Trigonal Ba2SiNbS6 from first principles

Ba2SiNbS6 was modelled from Ba2TiVS6 (P-3m1; itself made from BaTiS3 by substitution) by replacing Ti by Si, then replacing V by Nb.

Structure relaxed by PBEsol in the program GPAW. Relaxed separately: the machine-learned potential MACE-MPA-0.

Computing times, on virtual CPUs of a shared server
Method | k-points | One run
PBEsol (GPAW) | 6×6×6 | 2.6 min on 2 CPUs
MACE-MPA-0 | n/a | under 1 s on 1 CPU
One run is the wall time to compute the 10-atom cell from scratch, at fixed geometry with those k-points, plus any analysis of its bands, orbitals and charges, which differs between methods.

A machine-learned potential finds that this structure, once disturbed, distorts and gains at least 51 meV per atom. The density of states is a broadened average over interpolated bands, and can be 20% or more from the value at the Fermi level itself. The formation energy's elemental references include the S8 molecule.

Method | Formation energy (eV/atom) | Volume per atom (Å³) | Density of states at E_F (states/eV per atom)
PBEsol | −1.365 | 21.86 | 0.33
MACE-MPA-0 | −1.244 | 23.40 | n/a

It has no band gap in PBEsol, and the states at the Fermi level are mainly Nb d.

At 0 K, MACE-MPA-0 finds it unstable, with imaginary vibration at the zone centre (down to 127i cm⁻¹).

data_Ba2SiNbS6
_symmetry_space_group_name_H-M 'P-3m1'
_symmetry_Int_Tables_number 164
_cell_length_a 6.685
_cell_length_b 6.685
_cell_length_c 5.649
_cell_angle_alpha 90
_cell_angle_beta 90
_cell_angle_gamma 120
loop_
_atom_site_label
_atom_site_fract_x
_atom_site_fract_y
_atom_site_fract_z
S1 0.1663 0.3326 0.2697
Si1 0 0 0.5
Nb1 0 0 0
Ba1 0.6667 0.3333 0.2579